Relaxed structures: HfTiN2

The amount of Zr in HfTiN2 was varied, by putting it in place of one Hf atom in cells of 32 and 16 atoms. In each cell the atoms and the lattice relaxed.

Zr substituting for Hf in HfTiN2 (P4/mmm), 12.5% Zr, relaxed in PBEsol (VASP):
{"group": "I4/mmm", "cell": {"a": 8.759, "c": 8.741}, "sites": [["Hf", "2b", 0, 0, 0.5], ["Hf", "4c", 0, 0.5, 0], ["Hf", "8h", 0.2498, 0.2498, 0], ["N", "4d", 0, 0.5, 0.25], ["N", "4e", 0, 0, 0.2525], ["N", "8f", 0.25, 0.25, 0.25], ["N", "8i", 0, 0.2527, 0], ["N", "8j", 0, 0.25, 0.5], ["Ti", "16n", 0, 0.2493, 0.2492], ["Zr", "2a", 0, 0, 0]]}

Zr substituting for Hf in HfTiN2 (P4/mmm), 25% Zr, relaxed in PBEsol (VASP):
{"group": "I4/mmm", "cell": {"a": 6.201, "c": 8.748}, "sites": [["Hf", "2b", 0, 0, 0.5], ["Hf", "4c", 0, 0.5, 0], ["N", "4d", 0, 0.5, 0.25], ["N", "4e", 0, 0, 0.2522], ["N", "8h", 0.2476, 0.2476, 0.5], ["Ti", "8f", 0.25, 0.25, 0.25], ["Zr", "2a", 0, 0, 0]]}
